Relaxed structures: CaHgBi

One point defect at a time was put into CaHgBi: Bi vacancy; O interstitial; H interstitial. The perfect cell has 24 atoms. Its lattice was held, and the atoms relaxed.

A neutral Bi vacancy in CaHgBi (F-43m), 24-atom cell, relaxed in PBEsol (VASP):
{"group": "F-43m", "cell": {"a": 14.288}, "sites": [["Bi", "4c", 0.25, 0.25, 0.25], ["Bi", "24f", 0, 0, 0.2437], ["Ca", "4a", 0, 0, 0], ["Ca", "4b", 0, 0, 0.5], ["Ca", "24g", 0.005, 0.25, 0.25], ["Hg", "16e", 0.1223, 0.1223, 0.3777], ["Hg", "16e", 0.1486, 0.1486, 0.8514]]}

A neutral O interstitial in CaHgBi (F-43m), 24-atom cell, relaxed in PBEsol (VASP):
{"group": "F-43m", "cell": {"a": 14.288}, "sites": [["Bi", "16e", 0.117, 0.117, 0.883], ["Bi", "16e", 0.1217, 0.1217, 0.3783], ["Ca", "16e", 0.1247, 0.1247, 0.1247], ["Ca", "16e", 0.1589, 0.1589, 0.6589], ["Hg", "4a", 0, 0, 0], ["Hg", "4b", 0, 0, 0.5], ["Hg", "24g", 0.0113, 0.25, 0.25], ["O", "4d", 0.25, 0.25, 0.75]]}

A neutral H interstitial in CaHgBi (F-43m), 24-atom cell, relaxed in PBEsol (VASP):
{"group": "F-43m", "cell": {"a": 14.288}, "sites": [["Bi", "16e", 0.1215, 0.1215, 0.8785], ["Bi", "16e", 0.1225, 0.1225, 0.3775], ["Ca", "16e", 0.1243, 0.1243, 0.1243], ["Ca", "16e", 0.1417, 0.1417, 0.6417], ["H", "4d", 0.25, 0.25, 0.75], ["Hg", "4a", 0, 0, 0], ["Hg", "4b", 0, 0, 0.5], ["Hg", "24g", 0.0074, 0.25, 0.25]]}
